Relaxed structures from a DFT study of interstitial Fe in AlSb (F-43m)

They can include metastable forms and reference structures, such as a clean host or a free molecule. Learned potentials proposed many of the starting structures, and made any amorphous part.

A periodic cell (Al27FeSb27, charge +3, atomic moments summing to 4.1 μB), relaxed in r2SCAN+rVV10:
55
Lattice="9.2372 0 -9.2372 0 9.2372 -9.2372 9.2372 9.2372 0" pbc="T T T"
Sb 10.778 10.752 -16.935
Sb 13.871 13.836 -16.899
Sb 16.953 16.929 -16.92
Al 12.31 9.242 -15.403
Al 6.195 9.257 -15.403
Al 9.251 12.291 -15.403
Fe 13.801 13.741 -13.915
Sb 10.801 7.682 -13.844
Sb 7.713 10.773 -13.836
Sb 13.866 10.805 -13.845
Sb 10.811 13.836 -13.841
Sb 16.959 13.835 -13.849
Sb 13.868 16.948 -13.845
Al 6.166 6.157 -12.31
Al 9.229 9.208 -12.334
Al 15.429 9.241 -12.285
Al 3.072 9.256 -12.281
Al 6.171 12.324 -12.304
Al 9.252 15.411 -12.278
Al 12.264 12.259 -12.206
Sb 10.8 4.608 -10.77
Sb 7.709 7.672 -10.764
Sb 13.871 7.68 -10.772
Sb 4.639 10.773 -10.763
Sb 16.954 10.764 -10.758
Sb 7.711 13.839 -10.764
Sb 13.861 13.833 -10.757
Sb 10.792 16.929 -10.758
Sb 10.741 10.699 -10.733
Al 6.19 3.053 -9.21
Al 9.233 6.121 -9.242
Al 3.068 6.174 -9.213
Al 0.007 9.23 -9.231
Al 6.139 9.209 -9.245
Al 12.36 9.223 -9.22
Al 3.073 12.291 -9.224
Al 9.248 12.326 -9.227
Al 6.196 15.411 -9.224
Sb 7.705 4.608 -7.675
Sb 4.631 7.681 -7.674
Sb 10.742 7.699 -7.734
Sb 7.74 10.701 -7.734
Sb 13.859 10.767 -7.679
Sb 10.788 13.833 -7.687
Al 0.026 6.175 -6.17
Al 12.294 6.239 -6.178
Al 6.272 12.261 -6.206
Al 3.095 3.091 -6.143
Al 6.166 6.158 -6.137
Al 9.256 9.225 -6.118
Sb 4.634 4.601 -4.604
Sb 7.705 7.681 -4.605
Sb 10.796 10.767 -4.617
Al 3.101 6.158 -3.073
Al 0.029 3.052 -3.048

A periodic cell (Al27FeSb27, charge +3, atomic moments summing to 3 μB), relaxed in r2SCAN+rVV10:
55
Lattice="9.2372 0 -9.2372 0 9.2372 -9.2372 9.2372 9.2372 0" pbc="T T T"
Al 12.307 12.3 -18.456
Al 15.429 15.414 -18.453
Sb 10.773 10.75 -16.941
Sb 13.873 13.827 -16.891
Sb 16.953 16.931 -16.919
Al 6.197 9.258 -15.402
Al 9.259 12.3 -15.405
Fe 13.796 13.687 -13.917
Sb 16.968 13.837 -13.851
Sb 10.795 7.681 -13.842
Sb 7.713 10.782 -13.836
Sb 13.864 10.774 -13.849
Sb 10.823 13.827 -13.837
Sb 13.863 16.958 -13.849
Al 9.222 9.213 -12.333
Al 3.073 9.258 -12.279
Al 6.169 12.331 -12.306
Al 9.26 15.414 -12.282
Al 15.383 15.377 -12.33
Al 12.279 12.263 -12.2
Sb 10.8 4.608 -10.772
Sb 7.694 7.657 -10.78
Sb 13.868 7.676 -10.766
Sb 4.639 10.781 -10.763
Sb 16.954 10.765 -10.758
Sb 7.711 13.84 -10.764
Sb 10.794 16.932 -10.759
Sb 10.741 10.691 -10.731
Sb 13.861 13.836 -10.746
Al 6.141 9.213 -9.253
Al 6.192 3.058 -9.211
Al 9.229 6.126 -9.247
Al 3.069 6.174 -9.215
Al 12.361 9.23 -9.212
Al 9.251 12.338 -9.224
Al 9.241 18.46 -9.234
Sb 7.706 4.609 -7.674
Sb 4.632 7.68 -7.681
Sb 10.745 7.691 -7.731
Sb 7.742 10.693 -7.734
Sb 13.863 10.774 -7.676
Sb 10.79 13.84 -7.684
Al 0.024 6.175 -6.168
Al 12.299 6.248 -6.176
Al 3.066 9.239 -6.172
Al 6.275 12.266 -6.194
Al 3.096 3.094 -6.142
Al 6.166 6.161 -6.14
Al 9.262 9.231 -6.115
Sb 4.633 4.61 -4.605
Sb 7.711 7.676 -4.606
Sb 10.798 10.773 -4.613
Al 3.097 6.161 -3.073
Al 0.026 3.058 -3.048
Al 6.194 9.238 -3.044

A periodic cell (Al27FeSb27, charge +2, atomic moments summing to 3.5 μB), relaxed in r2SCAN+rVV10:
55
Lattice="9.2372 0 -9.2372 0 9.2372 -9.2372 9.2372 9.2372 0" pbc="T T T"
Sb 13.858 13.802 -16.95
Sb 10.784 10.754 -16.949
Sb 16.955 16.898 -16.945
Al 9.241 12.275 -15.416
Al 12.338 15.345 -15.389
Al 15.404 18.402 -15.386
Sb 10.772 7.68 -13.886
Sb 7.72 10.724 -13.887
Sb 13.844 10.734 -13.871
Sb 10.777 13.8 -13.871
Sb 16.938 13.809 -13.857
Sb 13.868 16.875 -13.856
Al 12.255 6.128 -12.333
Al 9.229 9.184 -12.322
Al 15.395 9.24 -12.317
Al 6.17 12.21 -12.338
Al 12.329 12.286 -12.317
Al 15.404 15.341 -12.321
Al 9.284 15.359 -12.319
Al 12.341 18.405 -12.321
Sb 10.778 4.566 -10.785
Sb 7.7 7.648 -10.794
Sb 13.794 7.676 -10.758
Sb 4.615 10.731 -10.784
Sb 10.778 10.733 -10.806
Sb 16.95 10.726 -10.769
Sb 7.727 13.741 -10.768
Sb 13.865 13.811 -10.786
Sb 10.781 16.901 -10.77
Al 9.235 6.116 -9.268
Al 6.169 9.188 -9.271
Al 3.085 12.274 -9.255
Al 15.399 12.279 -9.258
Al 12.335 15.35 -9.261
Al 6.168 15.363 -9.213
Al 9.255 18.439 -9.232
Al 12.261 9.281 -9.146
Al 9.323 12.221 -9.149
Sb 7.714 4.568 -7.726
Sb 10.779 7.615 -7.695
Sb 4.605 7.684 -7.729
Sb 7.672 10.726 -7.698
Sb 13.903 10.744 -7.676
Sb 10.801 13.853 -7.682
Al 6.161 6.129 -6.255
Al 3.074 9.211 -6.182
Al 9.318 9.269 -6.207
Al 12.294 12.247 -6.185
Al 6.162 12.284 -6.149
Al 9.226 15.351 -6.147
Sb 7.71 7.66 -4.669
Sb 4.639 4.593 -4.627
Sb 10.801 10.739 -4.581
Al 9.227 12.276 -3.083
Fe 6.214 6.172 -2.988

A periodic cell (Al27FeSb27, charge +2, atomic moments summing to 3.5 μB), relaxed in r2SCAN+rVV10:
55
Lattice="9.2372 0 -9.2372 0 9.2372 -9.2372 9.2372 9.2372 0" pbc="T T T"
Sb 10.775 10.793 -16.878
Sb 13.86 13.867 -16.907
Sb 16.919 16.984 -16.806
Al 15.378 12.326 -15.361
Al 9.23 6.181 -15.264
Al 12.305 9.249 -15.348
Sb 10.788 7.727 -13.784
Sb 7.679 10.778 -13.827
Sb 13.836 10.799 -13.829
Sb 10.75 13.846 -13.833
Sb 16.903 13.855 -13.809
Sb 13.808 16.908 -13.834
Al 9.205 3.095 -12.26
Al 6.136 6.168 -12.281
Al 9.195 9.231 -12.272
Al 15.36 9.254 -12.294
Al 12.29 12.315 -12.294
Al 12.293 6.165 -12.24
Sb 10.762 10.766 -10.766
Sb 7.635 13.748 -10.801
Sb 13.83 13.851 -10.767
Sb 10.767 16.944 -10.763
Sb 10.747 4.625 -10.734
Sb 7.668 7.693 -10.746
Sb 13.856 7.715 -10.737
Sb 4.56 10.765 -10.724
Sb 16.893 10.779 -10.748
Fe 9.017 15.467 -9.361
Al 9.213 0.069 -9.193
Al 6.13 3.093 -9.211
Al 12.288 3.108 -9.198
Al 3.109 6.16 -9.212
Al 9.199 6.154 -9.21
Al 15.395 6.196 -9.198
Al 6.133 9.224 -9.223
Al 12.272 9.219 -9.21
Al 9.21 12.245 -9.217
Sb 7.662 4.619 -7.676
Sb 4.589 7.718 -7.661
Sb 10.734 7.691 -7.681
Sb 7.645 10.771 -7.67
Sb 13.781 10.81 -7.707
Sb 10.706 13.89 -7.696
Al 6.13 6.154 -6.153
Al 12.273 6.157 -6.157
Al 9.191 9.216 -6.156
Al 6.021 0.097 -6.084
Al 9.194 3.092 -6.141
Al 12.267 12.313 -6.117
Sb 4.543 4.664 -4.62
Sb 7.638 7.707 -4.6
Sb 10.682 10.791 -4.615
Al 6 3.017 -3.153
Al 3.071 0.077 -3.142
Al 9.187 6.163 -3.107

A periodic cell (Al27FeSb27, charge +1, atomic moments summing to 2.8 μB), relaxed in r2SCAN+rVV10:
55
Lattice="9.2372 0 -9.2372 0 9.2372 -9.2372 9.2372 9.2372 0" pbc="T T T"
Sb 10.728 10.725 -16.91
Sb 13.838 13.838 -16.927
Sb 16.92 16.914 -16.947
Al 9.206 12.289 -15.386
Al 18.453 15.386 -15.396
Sb 13.834 16.91 -13.963
Sb 10.77 7.679 -13.868
Sb 13.84 10.752 -13.855
Sb 16.921 13.833 -13.87
Sb 7.659 10.761 -13.842
Sb 10.735 13.814 -13.828
Al 12.291 6.149 -12.306
Al 9.273 9.256 -12.348
Al 12.311 12.289 -12.316
Al 18.448 12.292 -12.314
Al 15.382 15.337 -12.312
Fe 5.455 8.545 -11.626
Sb 10.75 4.596 -10.78
Sb 7.794 7.671 -10.781
Sb 13.834 7.684 -10.78
Sb 10.771 10.772 -10.764
Sb 16.916 10.753 -10.782
Sb 4.578 10.887 -10.777
Sb 13.833 13.835 -10.77
Sb 7.679 13.866 -10.767
Sb 10.761 16.907 -10.773
Al 15.376 12.284 -9.251
Al 12.222 3.08 -9.16
Al 9.235 6.073 -9.165
Al 15.36 6.151 -9.236
Al 6.117 9.217 -9.219
Al 12.301 9.211 -9.243
Al 9.207 12.3 -9.25
Al 12.276 15.351 -9.229
Sb 7.646 4.576 -7.676
Sb 4.585 7.665 -7.712
Sb 10.75 7.693 -7.696
Sb 7.676 10.761 -7.709
Sb 13.823 10.771 -7.713
Sb 10.733 13.825 -7.69
Al 12.223 6.077 -6.177
Al 6.131 6.15 -6.155
Al 3.074 9.213 -6.157
Al 9.203 9.219 -6.156
Al 15.401 9.253 -6.211
Al 6.133 12.287 -6.156
Al 12.294 12.301 -6.164
Sb 4.575 4.624 -4.632
Sb 7.672 7.682 -4.62
Sb 10.752 10.767 -4.631
Al 6.154 3.133 -3.106
Al 9.21 6.152 -3.081
Al 6.138 9.216 -3.079
Al 12.258 9.226 -3.073
Al 9.211 9.209 -0.014

A periodic cell (Al27FeSb27, charge -1, atomic moments summing to 2.6 μB), relaxed in r2SCAN+rVV10:
55
Lattice="9.2372 0 -9.2372 0 9.2372 -9.2372 9.2372 9.2372 0" pbc="T T T"
Al 15.339 15.335 -18.424
Al 9.215 9.214 -18.315
Sb 13.748 13.749 -17.019
Sb 10.822 10.833 -16.9
Sb 16.872 16.886 -16.892
Al 9.237 6.18 -15.358
Al 6.172 9.245 -15.368
Al 12.309 9.259 -15.364
Al 9.25 12.319 -15.357
Al 15.346 12.352 -15.428
Al 12.35 15.339 -15.426
Sb 16.898 13.871 -13.878
Sb 13.887 16.888 -13.899
Sb 10.788 7.71 -13.822
Sb 7.714 10.785 -13.824
Sb 13.876 10.797 -13.824
Sb 10.788 13.884 -13.818
Al 9.241 3.211 -12.303
Al 6.185 6.18 -12.3
Al 12.321 6.17 -12.286
Al 3.22 9.217 -12.323
Al 9.257 9.251 -12.283
Al 15.423 9.275 -12.261
Al 6.179 12.317 -12.29
Al 12.331 12.335 -12.287
Al 9.268 15.433 -12.265
Sb 13.874 13.885 -10.75
Sb 10.854 4.639 -10.689
Sb 7.722 7.711 -10.749
Sb 13.881 7.71 -10.747
Sb 4.635 10.833 -10.715
Sb 10.795 10.795 -10.738
Sb 16.982 10.818 -10.71
Sb 7.713 13.884 -10.748
Sb 10.814 16.996 -10.723
Al 6.17 3.115 -9.189
Al 3.11 6.184 -9.191
Al 9.259 6.17 -9.218
Al 12.331 9.237 -9.206
Al 6.174 9.257 -9.231
Al 9.245 12.336 -9.205
Sb 7.719 4.65 -7.651
Sb 4.645 7.735 -7.656
Sb 10.792 7.711 -7.653
Sb 7.713 10.794 -7.658
Sb 13.868 10.795 -7.675
Sb 10.787 13.884 -7.665
Al 3.115 3.114 -6.134
Al 6.186 6.196 -6.119
Al 9.273 9.272 -6.109
Sb 4.652 4.651 -4.586
Sb 7.726 7.737 -4.567
Sb 10.83 10.818 -4.56
Al 1.687 1.684 -1.368
Fe 3.036 3.016 -0.026

A periodic cell (Al64FeSb64, charge +2, atomic moments summing to 3.5 μB), relaxed in r2SCAN+rVV10:
129
Lattice="-12.3163 0 12.3163 0 12.3163 12.3163 -12.3163 12.3163 0" pbc="T T T"
Al -3.069 3.064 0.011
Al -6.135 6.137 0.017
Al -9.251 9.258 0.017
Al -3.071 0.006 3.077
Al -6.147 3.086 3.087
Al -0.013 3.063 3.065
Al -9.233 6.173 3.087
Al -3.075 6.152 3.082
Al -6.161 9.237 3.084
Al -12.312 9.251 3.082
Al -9.242 12.313 3.076
Sb -4.618 4.629 4.627
Sb -7.696 7.706 4.623
Sb -10.767 10.776 4.622
Sb -13.858 13.855 4.625
Al -6.138 0.018 6.14
Al -15.377 9.259 6.143
Al -12.313 12.314 6.148
Al -9.257 15.387 6.131
Al -9.238 3.106 6.156
Al -3.075 3.089 6.154
Al -12.305 6.171 6.162
Al -6.157 6.171 6.159
Al -9.231 9.244 6.16
Al -3.079 9.237 6.163
Al -6.16 12.311 6.16
Sb -7.697 4.636 7.695
Sb -10.765 7.705 7.696
Sb -4.619 7.705 7.696
Sb -13.844 10.779 7.703
Sb -7.694 10.777 7.698
Sb -10.774 13.849 7.693
Sb -16.94 13.875 7.701
Sb -13.855 16.951 7.699
Al -12.306 3.085 9.246
Al -6.16 3.105 9.235
Al -9.233 6.17 9.237
Al -3.082 6.174 9.233
Al -12.304 9.238 9.233
Al -6.16 9.238 9.233
Al -15.408 12.312 9.219
Al -9.233 12.314 9.23
Al -3.076 12.308 9.247
Al -12.34 15.375 9.214
Al -9.255 0.017 9.256
Al -15.379 6.135 9.259
Al -6.139 15.391 9.257
Al -9.268 18.43 9.31
Sb -10.765 4.626 10.774
Sb -13.841 7.697 10.773
Sb -7.697 7.707 10.775
Sb -16.944 10.764 10.768
Sb -10.767 10.774 10.773
Sb -4.62 10.764 10.773
Sb -13.874 13.841 10.773
Sb -7.696 13.844 10.776
Sb -20.009 13.873 10.77
Sb -10.817 16.889 10.802
Sb -16.934 16.952 10.776
Sb -13.851 20.02 10.769
Al -12.317 0.007 12.32
Al -9.24 3.087 12.318
Al -12.309 6.151 12.316
Al -6.161 6.175 12.311
Al -15.401 9.221 12.305
Al -9.233 9.238 12.315
Al -3.075 9.247 12.32
Al -18.489 12.316 12.302
Al -12.317 12.311 12.303
Al -6.146 12.309 12.318
Al -15.407 15.399 12.305
Al -9.219 15.386 12.328
Al -12.326 18.495 12.327
Sb -13.874 10.779 13.837
Sb -16.937 13.842 13.84
Sb -10.789 13.856 13.849
Sb -13.866 16.928 13.85
Sb -13.854 4.62 13.853
Sb -16.932 7.699 13.866
Sb -10.768 7.694 13.855
Sb -20.004 10.78 13.86
Sb -7.698 10.773 13.861
Sb -23.087 13.855 13.852
Sb -4.621 13.851 13.864
Sb -7.7 16.938 13.87
Sb -20.014 16.954 13.854
Sb -16.943 20.02 13.861
Sb -10.777 20.018 13.863
Sb -13.85 23.099 13.857
Al -12.344 9.22 15.362
Al -15.409 12.31 15.396
Al -9.225 12.338 15.383
Al -18.497 15.379 15.368
Al -12.317 15.406 15.397
Al -21.572 18.462 15.406
Al -15.387 18.495 15.388
Al -18.464 21.573 15.411
Sb -13.855 7.7 16.937
Sb -16.938 10.767 16.942
Sb -10.83 10.807 16.881
Sb -20.011 13.845 16.932
Sb -13.864 13.855 16.924
Sb -7.702 13.87 16.941
Sb -23.108 16.919 16.922
Sb -16.914 16.89 16.897
Sb -10.781 16.948 16.928
Sb -13.846 20.017 16.935
Sb -16.925 23.098 16.936
Sb -20.021 20.011 16.972
Al -9.289 9.335 18.425
Al -12.31 6.148 18.454
Al -12.329 12.336 18.487
Al -15.384 15.387 18.493
Al -18.407 18.424 18.453
Fe -20.068 19.904 19.947
Sb -13.849 10.769 20.015
Sb -16.936 13.844 20.015
Sb -10.769 13.869 20.007
Sb -20.027 16.925 20.014
Sb -13.842 16.938 20.011
Sb -23.059 20.011 20.006
Sb -16.913 20.005 20.006
Sb -20.023 23.109 20.004
Al -18.482 21.539 21.544
Al -24.617 21.572 21.566
Sb -13.849 13.853 23.089
Sb -16.924 16.924 23.104
Sb -20.021 20.005 23.114
Sb -23.092 23.097 23.103

A periodic cell (Al64FeSb64, atomic moments summing to 2.2 μB), relaxed in r2SCAN+rVV10:
129
Lattice="-12.3163 0 12.3163 0 12.3163 12.3163 -12.3163 12.3163 0" pbc="T T T"
Al -0.007 0.011 0.007
Al -3.079 3.084 0.004
Al -3.077 0.011 3.077
Al -6.158 3.089 3.077
Al -6.167 9.232 3.079
Al -9.245 12.316 3.085
Sb -4.615 4.624 4.618
Sb -7.703 7.688 4.617
Sb -10.783 10.77 4.619
Sb -13.853 13.862 4.621
Al -6.15 0.01 6.148
Al -3.073 3.088 6.159
Al -6.156 6.158 6.16
Al -9.242 9.229 6.156
Al -3.074 9.236 6.163
Al -12.316 12.315 6.158
Al -6.161 12.306 6.16
Sb -7.696 4.612 7.694
Sb -10.783 7.689 7.694
Sb -4.611 7.693 7.7
Sb -13.86 10.774 7.693
Sb -7.698 10.761 7.697
Sb -10.77 13.85 7.696
Sb -16.928 13.862 7.695
Sb -13.843 16.936 7.699
Al -9.25 0.006 9.242
Al -12.324 3.087 9.234
Al -9.237 6.153 9.232
Al -12.32 9.233 9.232
Al -6.155 9.229 9.24
Al -15.402 12.309 9.235
Al -9.234 12.306 9.235
Al -3.08 12.313 9.242
Al -18.474 15.392 9.239
Al -12.309 15.389 9.238
Al -6.15 15.394 9.243
Al -15.385 18.473 9.239
Al -12.312 21.564 9.251
Sb -10.781 4.621 10.774
Sb -13.861 7.697 10.771
Sb -7.694 7.685 10.775
Sb -16.953 10.763 10.761
Sb -10.775 10.766 10.775
Sb -4.615 10.768 10.779
Sb -13.853 13.844 10.774
Sb -7.695 13.849 10.771
Sb -20.016 13.853 10.779
Sb -16.927 16.93 10.775
Sb -10.761 16.939 10.764
Sb -13.847 20.012 10.781
Al -9.237 3.084 12.313
Al -12.316 6.164 12.314
Al -15.407 9.232 12.308
Al -9.23 9.23 12.315
Al -18.481 12.306 12.314
Al -12.317 12.303 12.317
Al -6.154 12.315 12.313
Al -15.396 15.381 12.315
Al -9.236 15.388 12.311
Al -18.468 18.468 12.317
Al -12.313 18.462 12.315
Al -6.158 18.468 12.312
Al -15.39 21.549 12.318
Al -9.254 21.562 12.318
Sb -13.855 4.625 13.857
Sb -16.942 7.695 13.855
Sb -10.77 7.694 13.856
Sb -20.025 10.775 13.861
Sb -13.856 10.759 13.855
Sb -7.69 10.772 13.852
Sb -16.938 13.843 13.857
Sb -10.773 13.842 13.853
Sb -23.092 13.863 13.858
Sb -4.621 13.862 13.855
Sb -20.008 16.93 13.857
Sb -13.857 16.921 13.855
Sb -7.704 16.935 13.851
Sb -16.928 20.008 13.856
Sb -10.787 20.013 13.855
Sb -13.859 23.094 13.859
Al -12.318 3.084 15.395
Al -15.394 6.166 15.397
Al -12.304 9.234 15.402
Al -15.394 12.304 15.393
Al -9.23 12.307 15.398
Al -18.477 15.386 15.4
Al -12.317 15.381 15.393
Al -21.553 18.466 15.397
Al -15.399 18.462 15.398
Al -9.245 18.472 15.391
Al -12.324 21.55 15.398
Al -18.459 21.56 15.393
Sb -13.849 7.699 16.94
Sb -16.936 10.766 16.935
Sb -20.017 13.85 16.943
Sb -13.858 13.844 16.935
Sb -7.697 13.863 16.929
Sb -23.09 16.933 16.933
Sb -16.95 16.937 16.946
Sb -10.787 16.933 16.929
Sb -20.006 20.016 16.922
Sb -13.867 20.011 16.934
Sb -16.933 23.104 16.929
Sb -10.758 10.764 16.95
Al -12.31 12.31 18.476
Al -21.555 15.401 18.474
Al -15.402 15.389 18.473
Al -9.241 15.397 18.47
Al -24.621 18.471 18.471
Al -18.487 18.491 18.486
Al -12.326 18.472 18.471
Al -21.527 21.538 18.496
Al -15.403 21.564 18.463
Sb -13.852 10.776 20.021
Sb -16.938 13.846 20.015
Sb -10.783 13.864 20.013
Sb -20.006 16.933 20.018
Sb -13.869 16.936 20.011
Sb -23.099 20.021 20.021
Sb -16.93 20.018 20.008
Fe -20.019 20.055 20.028
Sb -20.014 23.119 20.013
Al -21.538 18.492 21.541
Al -18.502 21.538 21.532
Al -15.406 18.471 21.557
Sb -13.861 13.863 23.093
Sb -16.936 16.934 23.095
Sb -20.022 20.018 23.107
Sb -23.099 23.105 23.101

A periodic cell (Al64FeSb64, charge -1, atomic moments summing to 2.5 μB), relaxed in r2SCAN+rVV10:
129
Lattice="-12.3163 0 12.3163 0 12.3163 12.3163 -12.3163 12.3163 0" pbc="T T T"
Al -3.079 0.012 3.079
Al -12.319 9.239 3.078
Al -6.162 9.229 3.072
Al -9.235 12.314 3.079
Sb -4.613 4.617 4.612
Sb -7.697 7.686 4.617
Sb -10.776 10.775 4.621
Sb -13.851 13.864 4.62
Al -6.155 0.013 6.154
Al -6.155 6.149 6.158
Al -9.239 9.226 6.156
Al -3.07 9.232 6.162
Al -12.319 12.315 6.162
Al -6.157 12.305 6.158
Al -15.39 15.402 6.163
Al -9.236 15.383 6.16
Al -12.314 18.474 6.163
Sb -7.699 4.609 7.696
Sb -10.781 7.688 7.697
Sb -4.614 7.689 7.698
Sb -13.86 10.775 7.692
Sb -7.697 10.762 7.699
Sb -10.779 13.847 7.701
Sb -16.924 13.857 7.696
Sb -13.848 16.933 7.704
Al -9.242 0.013 9.24
Al -9.239 6.149 9.238
Al -12.325 9.23 9.234
Al -6.155 9.227 9.241
Al -15.407 12.3 9.243
Al -9.238 12.306 9.238
Al -18.473 15.387 9.239
Al -12.309 15.393 9.248
Al -6.157 15.38 9.239
Al -15.388 18.473 9.244
Al -12.319 21.557 9.248
Sb -16.965 10.744 10.748
Sb -10.783 4.617 10.782
Sb -13.864 7.694 10.776
Sb -7.698 7.688 10.779
Sb -10.778 10.762 10.777
Sb -4.62 10.777 10.775
Sb -13.855 13.84 10.773
Sb -7.7 13.846 10.779
Sb -20.015 13.857 10.787
Sb -16.928 16.926 10.781
Sb -10.749 16.945 10.753
Sb -13.852 20.014 10.791
Al -12.317 0.012 12.318
Al -15.399 3.092 12.314
Al -12.318 6.169 12.318
Al -15.408 9.24 12.305
Al -9.234 9.23 12.324
Al -3.078 9.24 12.318
Al -18.47 12.299 12.307
Al -12.319 12.303 12.319
Al -6.16 12.315 12.319
Al -21.549 15.401 12.322
Al -15.393 15.378 12.319
Al -9.245 15.391 12.311
Al -18.467 18.472 12.321
Al -12.308 18.454 12.308
Al -6.163 18.472 12.316
Al -9.249 21.555 12.319
Sb -16.935 7.693 13.85
Sb -7.704 16.932 13.85
Sb -13.855 4.627 13.857
Sb -10.776 7.694 13.862
Sb -20.021 10.773 13.854
Sb -13.857 10.758 13.854
Sb -7.691 10.774 13.858
Sb -16.939 13.84 13.857
Sb -10.772 13.84 13.854
Sb -23.091 13.864 13.862
Sb -4.619 13.864 13.851
Sb -20.007 16.933 13.861
Sb -13.856 16.927 13.855
Sb -16.922 20.013 13.859
Sb -10.79 20.012 13.853
Sb -13.856 23.102 13.856
Al -12.312 3.092 15.4
Al -15.392 6.17 15.396
Al -12.304 9.242 15.405
Al -15.392 12.303 15.392
Al -9.241 12.3 15.403
Al -18.466 15.392 15.402
Al -12.32 15.377 15.391
Al -6.163 15.4 15.389
Al -21.548 18.474 15.396
Al -15.406 18.454 15.404
Al -9.244 18.472 15.389
Al -18.464 21.556 15.392
Sb -13.847 7.696 16.936
Sb -16.934 10.762 16.934
Sb -20.011 13.846 16.934
Sb -13.857 13.84 16.938
Sb -7.697 13.857 16.923
Sb -23.084 16.937 16.943
Sb -10.784 16.927 16.928
Sb -20.007 20.018 16.907
Sb -13.86 20.012 16.922
Sb -16.934 23.103 16.932
Sb -10.748 10.746 16.961
Sb -16.963 16.947 16.962
Al -12.306 12.3 18.468
Al -15.402 15.393 18.464
Al -9.241 15.387 18.47
Al -18.517 18.511 18.516
Al -12.323 18.471 18.467
Al -21.506 21.513 18.523
Al -15.394 21.555 18.464
Sb -13.852 10.777 20.02
Sb -16.932 13.847 20.01
Sb -10.789 13.857 20.013
Sb -20.014 16.903 20.018
Sb -13.862 16.932 20.008
Sb -23.121 20.018 20.021
Fe -20.018 20.047 20.021
Sb -16.909 20.016 20.007
Sb -20.015 23.137 20.013
Al -12.322 15.4 21.548
Al -21.516 18.511 21.516
Al -15.397 18.473 21.548
Al -18.526 21.511 21.504
Al -15.393 12.316 21.552
Sb -13.861 13.864 23.093
Sb -16.942 16.938 23.085
Sb -20.021 20.015 23.122
Sb -23.096 23.103 23.097

A periodic cell (Al64FeSb64, charge +1, atomic moments summing to 2.9 μB), relaxed in r2SCAN+rVV10:
129
Lattice="-12.3163 0 12.3163 0 12.3163 12.3163 -12.3163 12.3163 0" pbc="T T T"
Al -0.009 0.015 0.01
Al -3.071 3.074 0.012
Al -6.147 6.144 0.008
Al -9.26 9.253 0.009
Al -3.07 0.015 3.072
Al -6.161 3.081 3.084
Al -0.012 3.073 3.068
Al -9.239 6.158 3.087
Al -3.087 6.154 3.084
Al -12.317 9.243 3.078
Al -6.164 9.236 3.086
Al -9.243 12.321 3.083
Sb -4.626 4.618 4.624
Sb -7.7 7.697 4.625
Sb -10.776 10.777 4.62
Sb -13.858 13.862 4.625
Al -6.142 0.009 6.143
Al -0.01 6.144 6.144
Al -15.385 9.253 6.137
Al -9.236 3.082 6.162
Al -3.086 3.081 6.16
Al -12.308 6.158 6.157
Al -6.16 6.16 6.165
Al -9.234 9.243 6.161
Al -3.086 9.238 6.165
Al -12.312 12.32 6.153
Sb -7.696 4.618 7.702
Sb -10.769 7.696 7.696
Sb -4.623 7.7 7.705
Sb -13.85 10.776 7.696
Sb -7.697 10.788 7.699
Sb -16.937 13.855 7.704
Sb -10.77 13.868 7.69
Sb -13.863 16.938 7.701
Al -12.312 3.08 9.237
Al -6.157 3.082 9.241
Al -15.387 6.143 9.249
Al -9.231 6.161 9.239
Al -3.085 6.16 9.242
Al -12.309 9.235 9.232
Al -6.157 9.247 9.238
Al -15.402 12.303 9.232
Al -9.235 12.328 9.235
Al -3.083 12.325 9.242
Al -12.339 15.374 9.226
Al -9.254 0.008 9.254
Al -0.008 9.255 9.259
Al -9.319 18.452 9.316
Sb -10.772 4.618 10.772
Sb -13.851 7.696 10.771
Sb -7.69 7.702 10.775
Sb -16.942 10.755 10.77
Sb -10.768 10.778 10.768
Sb -4.616 10.783 10.778
Sb -13.862 13.836 10.777
Sb -20.008 13.853 10.776
Sb -7.692 13.869 10.769
Sb -16.931 16.93 10.782
Sb -10.82 16.884 10.817
Sb -13.86 20.013 10.781
Al -9.236 3.08 12.311
Al -12.312 6.154 12.311
Al -6.153 6.16 12.312
Al -15.396 9.222 12.315
Al -9.231 9.239 12.312
Al -3.077 9.246 12.319
Al -18.48 12.302 12.311
Al -12.316 12.301 12.314
Al -6.154 12.324 12.313
Al -15.399 15.38 12.313
Al -9.229 15.374 12.338
Al -12.333 18.477 12.333
Sb -10.773 7.698 13.849
Sb -20.011 16.939 13.85
Sb -13.858 4.629 13.857
Sb -16.942 7.697 13.86
Sb -20.018 10.775 13.861
Sb -13.858 10.763 13.854
Sb -7.693 10.778 13.853
Sb -16.933 13.835 13.85
Sb -10.779 13.835 13.861
Sb -23.088 13.863 13.855
Sb -4.624 13.862 13.859
Sb -13.853 16.907 13.855
Sb -7.702 16.938 13.861
Sb -16.931 20.012 13.854
Sb -10.779 20.008 13.86
Sb -13.855 23.099 13.857
Al -9.252 6.144 15.387
Al -12.319 9.222 15.393
Al -6.136 9.255 15.391
Al -15.398 12.3 15.396
Al -9.232 12.305 15.402
Al -18.486 15.374 15.373
Al -12.31 15.381 15.401
Al -15.376 18.476 15.377
Sb -13.864 7.698 16.939
Sb -16.945 10.777 16.944
Sb -10.775 10.758 16.938
Sb -13.851 13.836 16.931
Sb -20.021 13.867 16.942
Sb -7.703 13.855 16.938
Sb -23.109 16.933 16.92
Sb -16.891 16.883 16.89
Sb -10.777 16.928 16.935
Sb -19.996 19.998 16.925
Sb -13.85 20.009 16.933
Sb -16.922 23.107 16.927
Al -18.39 18.448 18.393
Al -18.478 12.327 18.478
Al -12.312 12.305 18.48
Al -21.563 15.426 18.465
Al -15.373 15.374 18.484
Al -21.551 21.548 18.478
Sb -13.861 10.778 20.018
Sb -16.943 13.869 20.019
Sb -10.776 13.854 20.01
Sb -13.849 16.937 20.011
Sb -20.015 17.003 20.012
Fe -20.028 19.928 19.995
Sb -23.106 20.001 20.03
Sb -16.924 20.001 19.996
Sb -20.017 23.109 20.012
Al -18.483 21.546 21.544
Al -18.466 15.427 21.562
Sb -13.855 13.865 23.091
Sb -16.921 16.935 23.107
Sb -20.033 20.001 23.102
Sb -23.104 23.107 23.105
